Relaxed structures: Pd5AuIn2

In Pd5AuIn2, every Pd atom was replaced by Cu, Ag or Pt. Each began in the structure of Pd5AuIn2, and the atoms and the lattice relaxed within its symmetry.

Pd5AuIn2 (I4/mmm), relaxed in optB88-vdW (VASP):
{"group": "I4/mmm", "cell": {"a": 5.846, "c": 7.844}, "sites": [["Au", "2b", 0, 0, 0.5], ["In", "4c", 0, 0.5, 0], ["Pd", "2a", 0, 0, 0], ["Pd", "8f", 0.25, 0.25, 0.25]]}

Pd5AuIn2 (I4/mmm), relaxed in r2SCAN+SOC (our DFT code):
{"group": "I4/mmm", "cell": {"a": 5.793, "c": 7.767}, "sites": [["Au", "2b", 0, 0, 0.5], ["In", "4c", 0, 0.5, 0], ["Pd", "2a", 0, 0, 0], ["Pd", "8f", 0.25, 0.25, 0.25]]}

Cu5AuIn2 (I4/mmm), relaxed in PBEsol (our DFT code):
{"group": "I4/mmm", "cell": {"a": 5.651, "c": 7.223}, "sites": [["Au", "2b", 0, 0, 0.5], ["Cu", "2a", 0, 0, 0], ["Cu", "8f", 0.25, 0.25, 0.25], ["In", "4c", 0, 0.5, 0]]}

Cu5AuIn2 (I4/mmm), relaxed in optB88-vdW (VASP):
{"group": "I4/mmm", "cell": {"a": 5.766, "c": 7.329}, "sites": [["Au", "2b", 0, 0, 0.5], ["Cu", "2a", 0, 0, 0], ["Cu", "8f", 0.25, 0.25, 0.25], ["In", "4c", 0, 0.5, 0]]}

Cu5AuIn2 (I4/mmm), relaxed in r2SCAN+SOC (our DFT code):
{"group": "I4/mmm", "cell": {"a": 5.68, "c": 7.255}, "sites": [["Au", "2b", 0, 0, 0.5], ["Cu", "2a", 0, 0, 0], ["Cu", "8f", 0.25, 0.25, 0.25], ["In", "4c", 0, 0.5, 0]]}

Ag5AuIn2 (I4/mmm), relaxed in PBEsol (our DFT code):
{"group": "I4/mmm", "cell": {"a": 5.778, "c": 8.512}, "sites": [["Ag", "2a", 0, 0, 0], ["Ag", "8f", 0.25, 0.25, 0.25], ["Au", "2b", 0, 0, 0.5], ["In", "4c", 0, 0.5, 0]]}

Ag5AuIn2 (I4/mmm), relaxed in optB88-vdW (VASP):
{"group": "I4/mmm", "cell": {"a": 5.895, "c": 8.679}, "sites": [["Ag", "2a", 0, 0, 0], ["Ag", "8f", 0.25, 0.25, 0.25], ["Au", "2b", 0, 0, 0.5], ["In", "4c", 0, 0.5, 0]]}

Ag5AuIn2 (I4/mmm), relaxed in r2SCAN+SOC (our DFT code):
{"group": "I4/mmm", "cell": {"a": 5.817, "c": 8.652}, "sites": [["Ag", "2a", 0, 0, 0], ["Ag", "8f", 0.25, 0.25, 0.25], ["Au", "2b", 0, 0, 0.5], ["In", "4c", 0, 0.5, 0]]}

Pt5AuIn2 (I4/mmm), relaxed in PBEsol (our DFT code):
{"group": "I4/mmm", "cell": {"a": 5.703, "c": 7.96}, "sites": [["Au", "2b", 0, 0, 0.5], ["In", "4c", 0, 0.5, 0], ["Pt", "2a", 0, 0, 0], ["Pt", "8f", 0.25, 0.25, 0.25]]}

Pt5AuIn2 (I4/mmm), relaxed in optB88-vdW (VASP):
{"group": "I4/mmm", "cell": {"a": 5.795, "c": 8.085}, "sites": [["Au", "2b", 0, 0, 0.5], ["In", "4c", 0, 0.5, 0], ["Pt", "2a", 0, 0, 0], ["Pt", "8f", 0.25, 0.25, 0.25]]}

Pt5AuIn2 (I4/mmm), relaxed in r2SCAN+SOC (our DFT code):
{"group": "I4/mmm", "cell": {"a": 5.731, "c": 8.0}, "sites": [["Au", "2b", 0, 0, 0.5], ["In", "4c", 0, 0.5, 0], ["Pt", "2a", 0, 0, 0], ["Pt", "8f", 0.25, 0.25, 0.25]]}

Cu5AuIn2 (I4/mmm), held on the lattice of Pd5AuIn2, relaxed in r2SCAN (our DFT code):
{"group": "I4/mmm", "cell": {"a": 5.793, "c": 7.779}, "sites": [["Au", "2b", 0, 0, 0.5], ["Cu", "2a", 0, 0, 0], ["Cu", "8f", 0.25, 0.25, 0.25], ["In", "4c", 0, 0.5, 0]]}

Cu5AuIn2 (I4/mmm), held on the lattice of Pd5AuIn2, relaxed in PBEsol (our DFT code):
{"group": "I4/mmm", "cell": {"a": 5.744, "c": 7.741}, "sites": [["Au", "2b", 0, 0, 0.5], ["Cu", "2a", 0, 0, 0], ["Cu", "8f", 0.25, 0.25, 0.25], ["In", "4c", 0, 0.5, 0]]}

Cu5AuIn2 (I4/mmm), held on the lattice of Pd5AuIn2, relaxed in optB88-vdW (VASP):
{"group": "I4/mmm", "cell": {"a": 5.846, "c": 7.844}, "sites": [["Au", "2b", 0, 0, 0.5], ["Cu", "2a", 0, 0, 0], ["Cu", "8f", 0.25, 0.25, 0.25], ["In", "4c", 0, 0.5, 0]]}

Cu5AuIn2 (I4/mmm), held on the lattice of Pd5AuIn2, relaxed in r2SCAN+SOC (our DFT code):
{"group": "I4/mmm", "cell": {"a": 5.793, "c": 7.767}, "sites": [["Au", "2b", 0, 0, 0.5], ["Cu", "2a", 0, 0, 0], ["Cu", "8f", 0.25, 0.25, 0.25], ["In", "4c", 0, 0.5, 0]]}
